Relaxed structures: Ti9In2GaN3

In Ti9In2GaN3, every Ti atom was replaced by Sc or Ni. Each began in the structure of Ti9In2GaN3, and the atoms and the lattice relaxed within its symmetry.

Ti9In2GaN3 (P-3m1), relaxed in r2SCAN (VASP):
{"group": "P-3m1", "cell": {"a": 5.907, "c": 7.138}, "sites": [["Ga", "1a", 0, 0, 0], ["In", "2d", "1/3", "2/3", 0.6628], ["N", "1b", 0, 0, 0.5], ["N", "2d", "1/3", "2/3", 0.1667], ["Ti", "3e", 0, 0.5, 0], ["Ti", "6i", 0.1643, 0.3287, 0.3274]]}

Sc9In2GaN3 (P-3m1), relaxed in PBEsol (VASP):
{"group": "P-3m1", "cell": {"a": 6.215, "c": 7.605}, "sites": [["Ga", "1a", 0, 0, 0], ["In", "2d", "1/3", "2/3", 0.6651], ["N", "1b", 0, 0, 0.5], ["N", "2d", "1/3", "2/3", 0.1657], ["Sc", "3e", 0, 0.5, 0], ["Sc", "6i", 0.1652, 0.3304, 0.33]]}

Ni9In2GaN3 (P-3m1), relaxed in PBEsol (VASP):
{"group": "P-3m1", "cell": {"a": 5.371, "c": 6.545}, "sites": [["Ga", "1a", 0, 0, 0], ["In", "2d", "1/3", "2/3", 0.6612], ["N", "1b", 0, 0, 0.5], ["N", "2d", "1/3", "2/3", 0.1648], ["Ni", "3e", 0, 0.5, 0], ["Ni", "6i", 0.1627, 0.3253, 0.324]]}

Sc9In2GaN3 (P-3m1), held on the lattice of Ti9In2GaN3, relaxed in r2SCAN (VASP):
{"group": "P-3m1", "cell": {"a": 5.906, "c": 7.141}, "sites": [["Ga", "1a", 0, 0, 0], ["In", "2d", "1/3", "2/3", 0.6639], ["N", "1b", 0, 0, 0.5], ["N", "2d", "1/3", "2/3", 0.1662], ["Sc", "3e", 0, 0.5, 0], ["Sc", "6i", 0.1646, 0.3292, 0.3288]]}

Sc9In2GaN3 (P-3m1), held on the lattice of Ti9In2GaN3, relaxed in PBEsol (VASP):
{"group": "P-3m1", "cell": {"a": 5.84, "c": 7.117}, "sites": [["Ga", "1a", 0, 0, 0], ["In", "2d", "1/3", "2/3", 0.6638], ["N", "1b", 0, 0, 0.5], ["N", "2d", "1/3", "2/3", 0.1664], ["Sc", "3e", 0, 0.5, 0], ["Sc", "6i", 0.1647, 0.3293, 0.3289]]}
